Crystal record: Ba2Ca4Si3GeO14 (Pm)

Ba2Ca4Si3GeO14 was built from BaZn2Si2O7 (Cmc21) by replacing 25% of the Si by Ge in an ordered pattern, then replacing Zn by Ca.

r2SCAN: meta-GGA DFT (VASP), gave the structure
HSE06: hybrid DFT (VASP), at the r2SCAN geometry

Computing times, on virtual CPUs of a shared Intel Xeon server
Method | k-points | One run
r2SCAN (VASP) | 3×3×3 | 6.5 min on 6 CPUs
HSE06 (VASP) | 2×2×2 | 6.5 min on 16 CPUs
One run is the wall time to compute the 24-atom cell from scratch, at fixed geometry with those k-points, plus any analysis of its bands, orbitals and charges, which differs between methods.

An atom moved by 0.8 Å as the cell relaxed, so its bonds may not be those that it was built with. A machine-learned potential finds that this structure, once disturbed, distorts and gains at least 16 meV per atom.

Monoclinic, Pm (No. 6), with a = 7.518 Å, b = 7.302 Å, c = 7.705 Å, β = 116.5°
O 1a (0.405, 0, 0.985), 1b (0.618, 1/2, 0.020), 2c (0.022, 0.192, 0.810), 2c (0.970, 0.319, 0.195), 2c (0.400, 0.188, 0.285), 2c (0.595, 0.312, 0.709), 1a (0.183, 0, 0.584), 1b (0.812, 1/2, 0.397), 1a (0.713, 0, 0.327), 1b (0.290, 1/2, 0.685)
Ge 1a (0.153, 0, 0.797)
Si 1b (0.848, 1/2, 0.203), 1a (0.469, 0, 0.220), 1b (0.534, 1/2, 0.783)
Ca 2c (0.748, 0.252, 0.520), 2c (0.251, 0.254, 0.476)
Ba 1b (0.204, 1/2, 0.004), 1a (0.800, 0, 0.004)

Band gap (eV): r2SCAN gives 4.36, HSE06 gives 5.48
Formation energy (eV/atom): r2SCAN gives −3.100
Volume per atom (Å³): r2SCAN gives 15.78
Harmonic-mean electron mass (m_e): r2SCAN gives 0.484

In r2SCAN the gap is nearly direct; the valence edge is mainly O p. The force field rigid-ion Morse has no result, as it relaxes the crystal to another structure.

At 0 K, the machine-learned potential MACE-MPA-0 finds it unstable against strain.